Ni5CuBi2 (Amm2)

Ni5CuBi2 was built from Ni5CuSn2 (Amm2; itself made from Ni3Sn by substitution) by replacing Sn by Bi.

VASP relaxed the cell in PBE, with PBE PAW potentials (Ni, Cu, Bi_d), a 500 eV cutoff, Gaussian smearing of 0.1 eV. A copy was also relaxed with the machine-learned potential MACE-MPA-0.

Computing times, on virtual CPUs of a shared server
Method | k-points | One run
PBE (VASP) | 9×9×9 | 1.9 min on 6 CPUs
rSCAN (VASP) | 9×9×9 | 4.3 min on 16 CPUs
MACE-MPA-0 | n/a | under 1 s on 1 CPU
One run is the wall time to compute the 8-atom cell from scratch, at fixed geometry with those k-points, plus any analysis of its bands, orbitals and charges, which differs between methods.

The density of states is a broadened average over interpolated bands, and can be 20% or more from the value at the Fermi level itself. The properties listed below are for a state with no moment on Ni.

Property | PBE | MACE-MPA-0
Formation energy (eV/atom) | 0.139 | 0.119
Volume per atom (Å³) | 14.65 | 14.63
Bulk modulus (GPa) | n/a | 100
Density of states at E_F (states/eV per atom) | 1.01 | n/a

It has no band gap in PBE, and the states at the Fermi level are mainly Ni d.

At 0 K, MACE-MPA-0 finds no imaginary vibration in a supercell of 64 atoms. In PBE it is unstable against its elements.

data_Ni5CuBi2
_symmetry_space_group_name_H-M 'Amm2'
_symmetry_Int_Tables_number 38
_cell_length_a 4.249
_cell_length_b 5.531
_cell_length_c 9.975
_cell_angle_alpha 90
_cell_angle_beta 90
_cell_angle_gamma 90
loop_
_atom_site_label
_atom_site_fract_x
_atom_site_fract_y
_atom_site_fract_z
Ni1 0.5 0.2638 0.4222
Ni2 0 0.236 0.077
Ni3 0.5 0 0.1414
Cu1 0 0 0.8676
Bi1 0.5 0 0.6659
Bi2 0 0 0.3268